Relaxed structures: Sn4S7Se

In Sn4S7Se, every Sn atom was replaced by Ti or Hf. Each began in the structure of Sn4S7Se, and the atoms and the lattice relaxed within its symmetry.

Ti4S7Se (P3m1), relaxed in r2SCAN+D3(BJ) (VASP):
{"group": "P3m1", "cell": {"a": 3.419, "c": 23.333}, "sites": [["S", "1a", 0, 0, 0.004], ["S", "1a", 0, 0, 0.2515], ["S", "1a", 0, 0, 0.4992], ["S", "1b", "1/3", "2/3", 0.124], ["S", "1b", "1/3", "2/3", 0.6192], ["S", "1c", "2/3", "1/3", 0.3715], ["S", "1c", "2/3", "1/3", 0.8768], ["Se", "1a", 0, 0, 0.7497], ["Ti", "1b", "1/3", "2/3", 0.3117], ["Ti", "1b", "1/3", "2/3", 0.8189], ["Ti", "1c", "2/3", "1/3", 0.0643], ["Ti", "1c", "2/3", "1/3", 0.5592]]}

Ti4S7Se (P3m1), relaxed in rev-vdW-DF2 (VASP):
{"group": "P3m1", "cell": {"a": 3.4, "c": 23.355}, "sites": [["S", "1a", 0, 0, 0.0032], ["S", "1a", 0, 0, 0.2506], ["S", "1a", 0, 0, 0.4982], ["S", "1b", "1/3", "2/3", 0.1249], ["S", "1b", "1/3", "2/3", 0.62], ["S", "1c", "2/3", "1/3", 0.3724], ["S", "1c", "2/3", "1/3", 0.8777], ["Se", "1a", 0, 0, 0.7485], ["Ti", "1b", "1/3", "2/3", 0.3117], ["Ti", "1b", "1/3", "2/3", 0.8192], ["Ti", "1c", "2/3", "1/3", 0.0644], ["Ti", "1c", "2/3", "1/3", 0.5592]]}

Hf4S7Se (P3m1), relaxed in r2SCAN+D3(BJ) (VASP):
{"group": "P3m1", "cell": {"a": 3.636, "c": 23.877}, "sites": [["Hf", "1b", "1/3", "2/3", 0.3118], ["Hf", "1b", "1/3", "2/3", 0.8177], ["Hf", "1c", "2/3", "1/3", 0.0642], ["Hf", "1c", "2/3", "1/3", 0.5595], ["S", "1a", 0, 0, 0.0044], ["S", "1a", 0, 0, 0.2521], ["S", "1a", 0, 0, 0.4998], ["S", "1b", "1/3", "2/3", 0.1238], ["S", "1b", "1/3", "2/3", 0.6192], ["S", "1c", "2/3", "1/3", 0.3715], ["S", "1c", "2/3", "1/3", 0.8763], ["Se", "1a", 0, 0, 0.7498]]}

Hf4S7Se (P3m1), relaxed in rev-vdW-DF2 (VASP):
{"group": "P3m1", "cell": {"a": 3.63, "c": 23.772}, "sites": [["Hf", "1b", "1/3", "2/3", 0.3118], ["Hf", "1b", "1/3", "2/3", 0.8178], ["Hf", "1c", "2/3", "1/3", 0.0642], ["Hf", "1c", "2/3", "1/3", 0.5595], ["S", "1a", 0, 0, 0.0033], ["S", "1a", 0, 0, 0.251], ["S", "1a", 0, 0, 0.4986], ["S", "1b", "1/3", "2/3", 0.1249], ["S", "1b", "1/3", "2/3", 0.6203], ["S", "1c", "2/3", "1/3", 0.3726], ["S", "1c", "2/3", "1/3", 0.8775], ["Se", "1a", 0, 0, 0.7484]]}

Ti4S7Se (P3m1), held on the lattice of Sn4S7Se, relaxed in r2SCAN+D3(BJ) (VASP):
{"group": "P3m1", "cell": {"a": 3.682, "c": 23.906}, "sites": [["S", "1a", 0, 0, 0.0096], ["S", "1a", 0, 0, 0.2578], ["S", "1a", 0, 0, 0.5055], ["S", "1b", "1/3", "2/3", 0.118], ["S", "1b", "1/3", "2/3", 0.6139], ["S", "1c", "2/3", "1/3", 0.3662], ["S", "1c", "2/3", "1/3", 0.8702], ["Se", "1a", 0, 0, 0.7546], ["Ti", "1b", "1/3", "2/3", 0.3121], ["Ti", "1b", "1/3", "2/3", 0.8184], ["Ti", "1c", "2/3", "1/3", 0.0639], ["Ti", "1c", "2/3", "1/3", 0.5598]]}

Ti4S7Se (P3m1), held on the lattice of Sn4S7Se, relaxed in rev-vdW-DF2 (VASP):
{"group": "P3m1", "cell": {"a": 3.707, "c": 23.65}, "sites": [["S", "1a", 0, 0, 0.0092], ["S", "1a", 0, 0, 0.2573], ["S", "1a", 0, 0, 0.5052], ["S", "1b", "1/3", "2/3", 0.1185], ["S", "1b", "1/3", "2/3", 0.6145], ["S", "1c", "2/3", "1/3", 0.3666], ["S", "1c", "2/3", "1/3", 0.8704], ["Se", "1a", 0, 0, 0.7535], ["Ti", "1b", "1/3", "2/3", 0.312], ["Ti", "1b", "1/3", "2/3", 0.8189], ["Ti", "1c", "2/3", "1/3", 0.064], ["Ti", "1c", "2/3", "1/3", 0.5598]]}
